Relaxed structures: W2S3Se

The S and Se atoms of W2S3Se were arranged in different patterns on the sites that they share. All patterns used one cell of 12 atoms with 8 of these sites, and the atoms and the lattice relaxed.

W2S3Se (P-6m2), P-6m2 order with 20% unlike pairs, relaxed in PBE+D3(BJ) (VASP):
{"group": "P-6m2", "cell": {"a": 3.184, "c": 24.593}, "sites": [["S", "2g", 0, 0, 0.182], ["S", "2h", "1/3", "2/3", 0.0636], ["S", "2h", "1/3", "2/3", 0.4364], ["Se", "2g", 0, 0, 0.3156], ["W", "1a", 0, 0, 0], ["W", "1b", 0, 0, 0.5], ["W", "2h", "1/3", "2/3", 0.2451]]}

W2S3Se (P-3m1), relaxed in PBE+D3(BJ) (VASP):
{"group": "P-3m1", "cell": {"a": 3.184, "c": 24.596}, "sites": [["S", "2d", "1/3", "2/3", 0.4409], ["S", "2d", "1/3", "2/3", 0.8135], ["S", "2d", "1/3", "2/3", 0.9407], ["Se", "2d", "1/3", "2/3", 0.3073], ["W", "2d", "1/3", "2/3", 0.1229], ["W", "2d", "1/3", "2/3", 0.6222]]}

W2S3Se (P-6m2), P-6m2 order with 15% unlike pairs, relaxed in PBE+D3(BJ) (VASP):
{"group": "P-6m2", "cell": {"a": 3.183, "c": 24.599}, "sites": [["S", "2g", 0, 0, 0.0636], ["S", "2h", "1/3", "2/3", 0.1822], ["S", "2h", "1/3", "2/3", 0.3094], ["Se", "2g", 0, 0, 0.4299], ["W", "1c", "1/3", "2/3", 0], ["W", "1d", "1/3", "2/3", 0.5], ["W", "2g", 0, 0, 0.2458]]}
